Computed properties of Re9CN2 (P-62m)

Re9CN2 was built from Mn3N (P-6m2) by replacing Mn by Co, then replacing Co by Re, then replacing 33.3% of the N by C in an ordered pattern.

The geometry is from r2SCAN (our DFT code, 500 eV cutoff) under symmetry constraints. Values from the hybrid HSE06 (our DFT code) and PBEsol (our DFT code) follow a separate relaxation.

Computing times, on virtual CPUs of a shared AMD EPYC server
Method | k-points | One run
r2SCAN (our DFT code) | 8×8×5 | 64 s on 1 CPU
r2SCAN (VASP) | 8×8×5 | not given
PBEsol (our DFT code) | 8×8×5 | 38 s on 1 CPU
r2SCAN+rVV10 (VASP) | 8×8×5 | not given
HSE06 (our DFT code) | 8×8×5 | 64 s on 8 CPUs
RPA@r2SCAN (VASP) | n/a | not given
One run is the wall time to compute the 12-atom cell from scratch, at fixed geometry with those k-points, plus any analysis of its bands, orbitals and charges, which differs between methods. The RPA's time for a cell covers about twenty starts of its program, on the primitive cell and several k-meshes, which count as one run.

The formation energy's elemental references include diamond-cubic C. HSE06 tends to make a metal's bands too wide and its moments too large, so a GGA is often nearer to measurement. The density of states is a broadened average over interpolated bands, and can be 20% or more from the value at the Fermi level itself.

data_Re9CN2
_symmetry_space_group_name_H-M 'P-62m'
_symmetry_Int_Tables_number 189
_cell_length_a 4.888
_cell_length_b 4.888
_cell_length_c 7.106
_cell_angle_alpha 90
_cell_angle_beta 90
_cell_angle_gamma 120
loop_
_atom_site_label
_atom_site_fract_x
_atom_site_fract_y
_atom_site_fract_z
C1 0 0 0.5
N1 0.3333 0.6667 0.5
Re1 0 0 0
Re2 0.3333 0.6667 0
Re3 0 0.3323 0.3025

Formation energy (eV/atom): r2SCAN gives −0.102, HSE06 gives −0.102, PBEsol gives −0.127
Volume per atom (Å³): r2SCAN gives 12.26, HSE06 gives 12.09, PBEsol gives 12.13
Bulk modulus (GPa): PBEsol gives 419
Density of states within 0.4 eV of E_F (states/eV per atom): r2SCAN gives 0.42, HSE06 gives 0.36, PBEsol gives 0.44
Shear modulus (GPa): PBEsol gives 240
Debye temperature from elasticity (K): PBEsol gives 504

It has no band gap in r2SCAN, and the states at the Fermi level are mainly Re d. It has none in HSE06 either.

At 0 K, r2SCAN finds no imaginary vibration at the zone centre. Its r2SCAN energy of mixing from Re3N and Re3C in the P-6m2 structure is −5 meV/atom. The RPA's numerical error is about 5 meV per atom in a crystal with a clear gap and 15 in one without, or at times three times that, so it doesn't resolve smaller differences. Between two structures, the frozen 4f shell of Re can add up to 5 meV per atom for each 1% by which their volumes differ. In RPA@r2SCAN (VASP), at the r2SCAN geometry, this crystal's formation energy from the elements is −0.044 eV/atom, and its energy of mixing from Re3N and Re3C in the P-6m2 structure is 11.1 meV/atom.